Computed properties of Nb2WSe6 (C2/m)

Nb2WSe6 was derived from Nb2MoSe6 (C2/m) by replacing Mo by W.

r2SCAN+D3(BJ): meta-GGA DFT (our DFT code), gave the structure
HSE06+D3(BJ): hybrid DFT (our DFT code), relaxed for itself
rVV10: plane-wave DFT (our DFT code), relaxed for itself

Computing times, on virtual CPUs of a shared Intel Xeon server
Method | k-points | One run
r2SCAN+D3(BJ) (our DFT code) | 10×5×10 | 3.8 min on 4 CPUs
rVV10 (our DFT code) | 10×5×10 | 2.8 min on 2 CPUs
OFR2 (VASP) | 10×5×10 | not given
r2SCAN+SOC (our DFT code) | 10×5×10 | 4.1 min on 6 CPUs
HSE06+D3(BJ) (our DFT code) | 10×5×10 | 2.6 min on 16 CPUs
One run is the wall time to compute the 9-atom cell from scratch, at fixed geometry with those k-points, plus any analysis of its bands, orbitals and charges, which differs between methods.

A machine-learned potential finds that this structure, once disturbed, distorts and gains at least 6 meV per atom. HSE06+D3(BJ) (our DFT code): In tests on layered crystals, this functional made a layer's own lattice about 1% too small, and put the layers about 3% too close. HSE06+D3(BJ) tends to make a metal's bands too wide and its moments too large, so a GGA is often nearer to measurement. The density of states is a broadened average over interpolated bands, and can be 20% or more from the value at the Fermi level itself.

The crystal is monoclinic, C2/m (No. 12), with a = 16.302 Å, b = 3.437 Å, c = 7.496 Å, β = 111.0°. Its sites are Se 4i (0.1687, 0, 0.062), 4i (0.1724, 0, 0.569), 4i (0.4888, 0, 0.248); Nb 4i (0.6473, 0, 0.291); W 2a (0, 0, 0).

Formation energy (eV/atom): r2SCAN+D3(BJ) gives −0.787, HSE06+D3(BJ) gives −0.768, rVV10 gives −0.624
Volume per atom (Å³): r2SCAN+D3(BJ) gives 21.78, HSE06+D3(BJ) gives 20.17, rVV10 gives 22.60
Density of states at E_F (states/eV per atom): r2SCAN+D3(BJ) gives 0.28, HSE06+D3(BJ) gives 0.19, rVV10 gives 0.34

It has no band gap in r2SCAN+D3(BJ), and the states at the Fermi level are mainly Se p, Nb d and W d. It has none in HSE06+D3(BJ) either. With 13×6×13 k-points in place of 10×5×10, r2SCAN+D3(BJ) gives a density of states at E_F of 0.32 states/eV per atom. The tight-binding model GFN1-xTB has no result, as it relaxes the crystal to another structure.